Relaxed structures: Al5AsSb4

Hydrostatic pressure was applied to Al5AsSb4. The atoms and the lattice relaxed at each pressure.

Al5AsSb4 (I-4), at 0.5 GPa, relaxed in r2SCAN (VASP):
{"group": "I-4", "cell": {"a": 9.584, "c": 6.064}, "sites": [["Al", "2b", 0, 0, 0.5], ["Al", "8g", 0.0946, 0.3097, 0.9834], ["As", "2d", 0, 0.5, 0.75], ["Sb", "8g", 0.1006, 0.7959, 0.2496]]}

Al5AsSb4 (I-4), at 0.5 GPa, relaxed in PBEsol (VASP):
{"group": "I-4", "cell": {"a": 9.564, "c": 6.052}, "sites": [["Al", "2b", 0, 0, 0.5], ["Al", "8g", 0.0948, 0.3096, 0.9832], ["As", "2d", 0, 0.5, 0.75], ["Sb", "8g", 0.1005, 0.7958, 0.2495]]}

Al5AsSb4 (I-4), at 1 GPa, relaxed in r2SCAN (VASP):
{"group": "I-4", "cell": {"a": 9.558, "c": 6.048}, "sites": [["Al", "2b", 0, 0, 0.5], ["Al", "8g", 0.0946, 0.3097, 0.9833], ["As", "2d", 0, 0.5, 0.75], ["Sb", "8g", 0.1006, 0.7959, 0.2495]]}

Al5AsSb4 (I-4), at 1 GPa, relaxed in PBEsol (VASP):
{"group": "I-4", "cell": {"a": 9.538, "c": 6.036}, "sites": [["Al", "2b", 0, 0, 0.5], ["Al", "8g", 0.0948, 0.3096, 0.9831], ["As", "2d", 0, 0.5, 0.75], ["Sb", "8g", 0.1004, 0.7957, 0.2494]]}

Al5AsSb4 (I-4), at 1.5 GPa, relaxed in r2SCAN (VASP):
{"group": "I-4", "cell": {"a": 9.534, "c": 6.032}, "sites": [["Al", "2b", 0, 0, 0.5], ["Al", "8g", 0.0946, 0.3098, 0.9832], ["As", "2d", 0, 0.5, 0.75], ["Sb", "8g", 0.1006, 0.7959, 0.2495]]}

Al5AsSb4 (I-4), at 1.5 GPa, relaxed in PBEsol (VASP):
{"group": "I-4", "cell": {"a": 9.512, "c": 6.019}, "sites": [["Al", "2b", 0, 0, 0.5], ["Al", "8g", 0.0948, 0.3096, 0.983], ["As", "2d", 0, 0.5, 0.75], ["Sb", "8g", 0.1004, 0.7957, 0.2494]]}
